Relaxed structures: Ir5ZnAl4

In Ir5ZnAl4, every Zn atom was replaced by Li, Ga or In. Each began in the structure of Ir5ZnAl4, and the atoms and the lattice relaxed within its symmetry.

Ir5ZnAl4 (P4/mmm), relaxed in BEEF-vdW (VASP):
{"group": "P4/mmm", "cell": {"a": 3.021, "c": 15.156}, "sites": [["Al", "2h", 0.5, 0.5, 0.1003], ["Al", "2h", 0.5, 0.5, 0.3018], ["Ir", "1a", 0, 0, 0], ["Ir", "2g", 0, 0, 0.1981], ["Ir", "2g", 0, 0, 0.3952], ["Zn", "1d", 0.5, 0.5, 0.5]]}

Ir5LiAl4 (P4/mmm), relaxed in PBEsol (our DFT code):
{"group": "P4/mmm", "cell": {"a": 2.968, "c": 14.798}, "sites": [["Al", "2h", 0.5, 0.5, 0.1034], ["Al", "2h", 0.5, 0.5, 0.3112], ["Ir", "1a", 0, 0, 0], ["Ir", "2g", 0, 0, 0.2026], ["Ir", "2g", 0, 0, 0.4051], ["Li", "1d", 0.5, 0.5, 0.5]]}

Ir5LiAl4 (P4/mmm), relaxed in BEEF-vdW (VASP):
{"group": "P4/mmm", "cell": {"a": 3.002, "c": 14.976}, "sites": [["Al", "2h", 0.5, 0.5, 0.1032], ["Al", "2h", 0.5, 0.5, 0.3106], ["Ir", "1a", 0, 0, 0], ["Ir", "2g", 0, 0, 0.2021], ["Ir", "2g", 0, 0, 0.4041], ["Li", "1d", 0.5, 0.5, 0.5]]}

Ir5GaAl4 (P4/mmm), relaxed in BEEF-vdW (VASP):
{"group": "P4/mmm", "cell": {"a": 3.03, "c": 15.142}, "sites": [["Al", "2h", 0.5, 0.5, 0.0994], ["Al", "2h", 0.5, 0.5, 0.2983], ["Ga", "1d", 0.5, 0.5, 0.5], ["Ir", "1a", 0, 0, 0], ["Ir", "2g", 0, 0, 0.1987], ["Ir", "2g", 0, 0, 0.3974]]}

Ir5InAl4 (P4/mmm), relaxed in BEEF-vdW (VASP):
{"group": "P4/mmm", "cell": {"a": 3.008, "c": 16.082}, "sites": [["Al", "2h", 0.5, 0.5, 0.0951], ["Al", "2h", 0.5, 0.5, 0.2864], ["In", "1d", 0.5, 0.5, 0.5], ["Ir", "1a", 0, 0, 0], ["Ir", "2g", 0, 0, 0.1877], ["Ir", "2g", 0, 0, 0.3764]]}

Ir5LiAl4 (P4/mmm), held on the lattice of Ir5ZnAl4, relaxed in r2SCAN (our DFT code):
{"group": "P4/mmm", "cell": {"a": 2.992, "c": 14.985}, "sites": [["Al", "2h", 0.5, 0.5, 0.1033], ["Al", "2h", 0.5, 0.5, 0.3107], ["Ir", "1a", 0, 0, 0], ["Ir", "2g", 0, 0, 0.2018], ["Ir", "2g", 0, 0, 0.4035], ["Li", "1d", 0.5, 0.5, 0.5]]}

Ir5LiAl4 (P4/mmm), held on the lattice of Ir5ZnAl4, relaxed in PBEsol (our DFT code):
{"group": "P4/mmm", "cell": {"a": 2.988, "c": 14.945}, "sites": [["Al", "2h", 0.5, 0.5, 0.1033], ["Al", "2h", 0.5, 0.5, 0.311], ["Ir", "1a", 0, 0, 0], ["Ir", "2g", 0, 0, 0.2021], ["Ir", "2g", 0, 0, 0.4041], ["Li", "1d", 0.5, 0.5, 0.5]]}

Ir5LiAl4 (P4/mmm), held on the lattice of Ir5ZnAl4, relaxed in BEEF-vdW (VASP):
{"group": "P4/mmm", "cell": {"a": 3.021, "c": 15.156}, "sites": [["Al", "2h", 0.5, 0.5, 0.103], ["Al", "2h", 0.5, 0.5, 0.3101], ["Ir", "1a", 0, 0, 0], ["Ir", "2g", 0, 0, 0.2014], ["Ir", "2g", 0, 0, 0.4027], ["Li", "1d", 0.5, 0.5, 0.5]]}
